CuAgMgSiSe2Te2 (C2)

This crystal was derived from Cu2ZnSiSe2Te2 (Fmm2) by replacing 50% of the Cu by Ag in an ordered pattern, then replacing Zn by Mg.

How was it computed?
VASP relaxed the cell in HSE06, with PBE PAW potentials (Mg, Si, Cu, Se, Ag, Te_GW), a 500 eV cutoff, Gaussian smearing of 0.1 eV, 25% exact exchange screened at 0.2 1/Å, and energies, forces and stresses corrected to twice the k-points along each axis by r2SCAN's change. A copy was also relaxed with r2SCAN (VASP) and the machine-learned potential PET-OMat-S.

Computing times, on virtual CPUs of a shared Intel Xeon server
Method | k-points | One run
HSE06 (VASP) | 3×3×3 | 5.5 min on 16 CPUs
r2SCAN (VASP) | 7×7×7 | 5.1 min on 16 CPUs
PET-OMat-S | n/a | under 1 s on 1 CPU
One run is the wall time to compute the 8-atom cell from scratch, at fixed geometry with those k-points, plus any analysis of its bands, orbitals and charges, which differs between methods. Semilocal runs correct the energies, forces and stresses of HSE06 (VASP) for a coarse k-mesh, and a single run's time leaves them out.

Spin-orbit coupling is left out of the properties listed below, though the crystal holds Te. The HSE06 k-mesh is coarse, which can put its gap about 0.05 eV off.

Where are the atoms?
data_CuAgMgSiSe2Te2
_symmetry_space_group_name_H-M 'C2'
_symmetry_Int_Tables_number 5
_cell_length_a 8.411
_cell_length_b 11.717
_cell_length_c 5.973
_cell_angle_alpha 90
_cell_angle_beta 133.99
_cell_angle_gamma 90
loop_
_atom_site_label
_atom_site_fract_x
_atom_site_fract_y
_atom_site_fract_z
Si1 0 0.7325 0
Ag1 0 0.0014 0.5
Cu1 0 0.5004 0.5
Mg1 0 0.2234 0
Se1 0.2924 0.1163 0.0286
Te1 0.2547 0.3604 0.5336

What does the calculation predict?
Property | Method and value
Band gap (eV) | HSE06 gives 1.40, r2SCAN gives 0.85
Formation energy (eV/atom) | HSE06 gives −0.507, r2SCAN gives −0.460, PET-OMat-S gives −0.380
Volume per atom (Å³) | HSE06 gives 26.47, r2SCAN gives 26.28, PET-OMat-S gives 26.93
Bulk modulus (GPa) | PET-OMat-S gives 47

In HSE06 the gap is direct. Local-orbital LDA in the program GPAW disagrees on the band gap, giving 0.26 eV. PBEsol in the program VASP disagrees on the band gap, giving 0.45 eV.

What is known of its stability?
At 0 K, PET-OMat-S finds no imaginary vibration in a supercell of 64 atoms.